Relaxed structures: LaPd3Ni2

In LaPd3Ni2, a fraction x of the Pd atoms was replaced by Cu. Every composition used one cell of 12 atoms with 6 of these sites, and the atoms and the lattice relaxed.

La2CuPd5Ni4 (Cmmm), unstable to distortion according to a learned potential, relaxed in PBEsol (VASP):
{"group": "Cmmm", "cell": {"a": 5.309, "b": 8.885, "c": 8.129}, "sites": [["Cu", "2b", 0, 0.5, 0], ["La", "4k", 0, 0, 0.2514], ["Ni", "8n", 0, 0.341, 0.2466], ["Pd", "2c", 0, 0.5, 0.5], ["Pd", "4e", 0.25, 0.25, 0], ["Pd", "4f", 0.25, 0.25, 0.5]]}

La2Cu3Pd3Ni4 (Cmmm), relaxed in PBEsol (VASP):
{"group": "Cmmm", "cell": {"a": 5.14, "b": 8.778, "c": 8.18}, "sites": [["Cu", "2b", 0, 0.5, 0], ["Cu", "4f", 0.25, 0.25, 0.5], ["La", "4k", 0, 0, 0.2478], ["Ni", "8n", 0, 0.328, 0.2542], ["Pd", "2c", 0, 0.5, 0.5], ["Pd", "4e", 0.25, 0.25, 0]]}

La2Cu5PdNi4 (Cmmm), relaxed in PBEsol (VASP):
{"group": "Cmmm", "cell": {"a": 4.925, "b": 8.831, "c": 8.11}, "sites": [["Cu", "2c", 0, 0.5, 0.5], ["Cu", "4e", 0.25, 0.25, 0], ["Cu", "4f", 0.25, 0.25, 0.5], ["La", "4k", 0, 0, 0.2472], ["Ni", "8n", 0, 0.3253, 0.2539], ["Pd", "2b", 0, 0.5, 0]]}

LaCu3Ni2 (P6/mmm), relaxed in r2SCAN (VASP):
{"group": "P6/mmm", "cell": {"a": 5.01, "c": 4.054}, "sites": [["Cu", "3g", 0, 0.5, 0.5], ["La", "1a", 0, 0, 0], ["Ni", "2c", "1/3", "2/3", 0]]}

LaCu3Ni2 (P6/mmm), relaxed in PBEsol (VASP):
{"group": "P6/mmm", "cell": {"a": 4.969, "c": 4.032}, "sites": [["Cu", "3g", 0, 0.5, 0.5], ["La", "1a", 0, 0, 0], ["Ni", "2c", "1/3", "2/3", 0]]}
